Co6Al (R-3)

This crystal was derived from Cu6Al (R-3) by replacing Cu by Co.

How was it computed?
We optimised the atoms and lattice with plane-wave r2SCAN in VASP, keeping the symmetry. For comparison we relaxed it with PBEsol (Quantum ESPRESSO) and the machine-learned potential PET-OMat-S.

Computing times, on virtual CPUs of a shared Intel Xeon server
Method | k-points | One run
r2SCAN (VASP) | 15×15×15 | not given
PBEsol (Quantum ESPRESSO) | 15×15×15 | 8.1 min on 16 CPUs
PET-OMat-S | n/a | under 1 s on 1 CPU
PBEsol+DMFT (w2dynamics) | 14×14×14 | not given
One run is the wall time to compute the 7-atom cell from scratch, at fixed geometry with those k-points, plus any analysis of its bands, orbitals and charges, which differs between methods. DMFT's k-points and times are for primitive cells, which can have fewer atoms, and one run covers its bands and all the iterations of its loop.

A machine-learned potential finds that this structure, once disturbed, distorts and gains at least 49 meV per atom. r2SCAN tends to overstate a metal's moments. The density of states is a broadened average over interpolated bands, and can be 20% or more from the value at the Fermi level itself. The spins were started parallel, and another order may lie lower.

Where are the atoms?
The crystal is trigonal (R-3). Its primitive cell in POSCAR format:
Co6Al
1.0
0 0 2.477
5.2581 3.0358 0.8257
-5.2581 3.0358 0.8257
Al Co
1 6
Direct
0 0 0
0.3016 0.2893 0.8572
0.6984 0.7107 0.1428
0.5909 0.5679 0.7107
0.4091 0.4321 0.2893
0.1588 0.1428 0.4321
0.8412 0.8572 0.5679

What is known of its stability?
At 0 K, PET-OMat-S finds it unstable, with imaginary vibration at the zone centre (down to 44i cm⁻¹).

What does the calculation predict?
Property | r2SCAN | PBEsol | PET-OMat-S
Formation energy (eV/atom) | −0.100 | 0.007 | −0.015
Spin moment per atom (μB) | 1.57 | 1.37 | n/a
Volume per atom (Å³) | 11.30 | 10.90 | 11.28
Density of states at E_F (states/eV per atom) | 0.97 | 1.33 | n/a

It has no band gap in r2SCAN, and the states at the Fermi level are mainly Co d. Dynamical mean-field theory (PBEsol+DMFT in w2dynamics; U = 7.3 eV and J = 0.88 eV on Co d) describes the paramagnet at 600 K. Such results depend on U and J. The paramagnet is a metal whose quasiparticles are damped, so its mass enhancement is rough. It has a mass enhancement of 3.4 and unscreened d moments of up to 1.1 μB.